LiYPdPb (F-43m)

This crystal was derived from LiYPdSn (F-43m) by replacing Sn by Pb.

How was it computed?
Structure relaxed by r2SCAN in the program VASP. Also run on that structure: G0W0@r2SCAN (VASP).

Computing times, on virtual CPUs of a shared Intel Xeon server
Method | k-points | One run
r2SCAN (VASP) | 7×7×7 | not given
MS2 (GPAW) | 7×7×7 | 93 s on 2 CPUs
HSE06 (VASP) | 4×4×4 | not given
PBE0 (PySCF) | 4×4×4 | not given
G0W0@r2SCAN (VASP) | 5×5×5 | not given
QSGW (VASP) | 3×3×3 | not given
One run is the wall time to compute the 4-atom cell from scratch, at fixed geometry with those k-points, plus any analysis of its bands, orbitals and charges, which differs between methods.

The G0W0@r2SCAN k-mesh misses a band edge, which was reached by a step of 0.41 eV along the r2SCAN bands. Spin-orbit coupling is left out of the gap, though the crystal holds Pb. A mobility here is the drift mobility that phonons alone allow, with no impurities, defects or alloy disorder; a Hall mobility can be 0.6 to 2 times that. It is from the Boltzmann equation at the r2SCAN geometry, with bands fitted to a separate HSE06 run and spin–orbit coupling added. The phonons and couplings are PBEsol's, as the program for them takes no meta-GGA. The phonons are adjusted to match the speeds of sound and zone-centre vibrations of r2SCAN (VASP), and PBEsol's permittivity is lowered by a rule tuned to measured ones. In tests with r2SCAN the mobility was 0.7 to 1.2 times the highest measured one for the purest crystals (Si, Ge, GaAs and InP). Across 33 crystals this ratio was typically 1.3, as it was with PBEsol, and between 0.8 and 5 in four cases out of five. A change of under about 10% can be numerical.

What does the calculation predict?
Property | Method and value
Band gap (eV) | r2SCAN gives 0.33, G0W0@r2SCAN gives 0.52
Formation energy (eV/atom) | r2SCAN gives −0.741
Volume per atom (Å³) | r2SCAN gives 19.64
Electron mobility at 300 K (mean over directions), in cm²/(V s) | r2SCAN gives 85.5

In r2SCAN the gap is indirect; the valence edge is mainly Y d and Pd p; the conduction edge is mainly Pd d and Y d. QSGW tends to overestimate gaps. The self-consistent QSGW in the program VASP gives a band gap of 0.44 eV. PBE0 typically makes a semiconductor's gap 0.5 eV too wide. The hybrid PBE0 in the program PySCF disagrees on the band gap, giving 1.01 eV.

What is known of its stability?
At 0 K, r2SCAN finds no imaginary vibration at the zone centre, though the machine-learned potential SevenNet-0 finds a vibration that is very soft or unstable.

Where are the atoms?
data_LiYPdPb
_symmetry_space_group_name_H-M 'F-43m'
_symmetry_Int_Tables_number 216
_cell_length_a 6.799
_cell_length_b 6.799
_cell_length_c 6.799
_cell_angle_alpha 90
_cell_angle_beta 90
_cell_angle_gamma 90
loop_
_atom_site_label
_atom_site_fract_x
_atom_site_fract_y
_atom_site_fract_z
Li1 0 0 0
Y1 0.25 0.25 0.25
Pd1 0 0 0.5
Pb1 0.25 0.25 0.75